Computed properties of Sn5S8Se2 (C2/m)

The starting structure is that of SnS2 (P-3m1), with 1/5 of the S replaced by Se in one ordered arrangement.

Our DFT code relaxed the cell in r2SCAN+D3(BJ), with our DFT code's soft PAW datasets, plane waves to 500 eV, Gaussian smearing of 0.02 eV. That geometry also served for the hybrid HSE06+D3(BJ) (our DFT code). A copy was also relaxed with rVV10 (our DFT code).

Computing times, on virtual CPUs of a shared AMD EPYC server
Method | k-points | One run
r2SCAN+D3(BJ) (our DFT code) | 7×7×2 | 64 s on 2 CPUs
r2SCAN+D3(BJ) (VASP) | 7×7×2 | not given
rVV10 (our DFT code) | 7×7×2 | 85 s on 1 CPU
r2SCAN+D3(BJ)-ATM (our DFT code) | 7×7×2 | 74 s on 1 CPU
HSE12+SOC (our DFT code) | 4×4×1 | 2.2 min on 6 CPUs
HSE06+D3(BJ) (our DFT code) | 4×4×1 | 39 s on 2 CPUs
One run is the wall time to compute the 15-atom cell from scratch, at fixed geometry with those k-points, plus any analysis of its bands, orbitals and charges, which differs between methods. Semilocal runs correct the energies, forces and stresses of HSE12+SOC (our DFT code) and HSE06+D3(BJ) (our DFT code) for a coarse k-mesh, and a single run's time leaves them out.

The formation energy's elemental references include the S8 molecule. The HSE06+D3(BJ) k-mesh is coarse, which can put its gap about 0.05 eV off. A review of the runs doubts the band gap from r2SCAN+D3(BJ) (our DFT code), r2SCAN+D3(BJ)-ATM (our DFT code), HSE12+SOC (our DFT code) and HSE06+D3(BJ) (our DFT code), as the k-points may have missed a band edge, or a crossing of bands.

Band gap (eV): r2SCAN+D3(BJ) gives 1.31, HSE06+D3(BJ) gives 1.74, rVV10 gives 0.77
Formation energy (eV/atom): r2SCAN+D3(BJ) gives −0.564, rVV10 gives −0.454
Volume per atom (Å³): r2SCAN+D3(BJ) gives 23.71, rVV10 gives 24.32
Bulk modulus (GPa): rVV10 gives 36

In r2SCAN+D3(BJ) the gap is direct; the valence edge is mainly Se p; the conduction edge is mainly S p and Sn s.

The measured band gap is 1.79 eV at 300 K (Kudrynskyi et al., 2020; one of 2 reports; on samples of about this composition whose sites are disordered), while HSE06+D3(BJ) gives 1.74 eV.

At 0 K, rVV10 finds no imaginary vibration at the zone centre.

The crystal is monoclinic (C2/m). Its primitive cell in POSCAR format:
Sn5S8Se2
1.0
0 -3.6943 0
-6.8223 1.8471 0.103
0.4434 0 -14.1198
S Se Sn
8 2 5
Direct
0.6368 0.2735 0.9833
0.3632 0.7265 0.0167
0.0364 0.0727 0.181
0.7621 0.5242 0.2129
0.1623 0.3245 0.4113
0.8377 0.6755 0.5887
0.2379 0.4758 0.7871
0.9636 0.9273 0.819
0.4257 0.8513 0.3798
0.5743 0.1487 0.6202
0.199 0.398 0.0982
0.5992 0.1983 0.2966
0 0 0.5
0.4008 0.8017 0.7034
0.801 0.602 0.9018